Relaxed structures: In2GaN3

In In2GaN3, every In atom was replaced by Al or Sb. Each began in the structure of In2GaN3, and the atoms and the lattice relaxed within its symmetry.

Sb2GaN3 (Cm), relaxed in PBEsol (VASP):
{"group": "Cm", "cell": {"a": 15.214, "b": 3.263, "c": 8.476, "beta": 111.78}, "sites": [["Ga", "2a", 0.0444, 0.5, 0.1492], ["Ga", "2a", 0.4418, 0.5, 0.3755], ["N", "2a", 0.0251, 0, 0.6109], ["N", "2a", 0.1131, 0, 0.2063], ["N", "2a", 0.304, 0.5, 0.3331], ["N", "2a", 0.3403, 0.5, 0.9473], ["N", "2a", 0.4448, 0, 0.2515], ["N", "2a", 0.4932, 0, 0.8895], ["Sb", "2a", 0.0923, 0.5, 0.7606], ["Sb", "2a", 0.2387, 0, 0.4066], ["Sb", "2a", 0.3037, 0, 0.0602], ["Sb", "2a", 0.3987, 0.5, 0.7693]]}

Sb2GaN3 (Cm), held on the lattice of In2GaN3, relaxed in PBEsol (VASP):
{"group": "Cm", "cell": {"a": 12.609, "b": 3.404, "c": 8.108, "beta": 104.81}, "sites": [["Ga", "2a", 0.0374, 0, 0.6099], ["Ga", "2a", 0.4392, 0, 0.8593], ["N", "2a", 0.031, 0.5, 0.7076], ["N", "2a", 0.0657, 0.5, 0.0563], ["N", "2a", 0.1965, 0, 0.6623], ["N", "2a", 0.2499, 0, 0.1188], ["N", "2a", 0.3653, 0.5, 0.817], ["N", "2a", 0.3988, 0.5, 0.4338], ["Sb", "2a", 0.1125, 0, 0.2208], ["Sb", "2a", 0.1998, 0.5, 0.9163], ["Sb", "2a", 0.2583, 0.5, 0.5619], ["Sb", "2a", 0.4055, 0, 0.276]]}
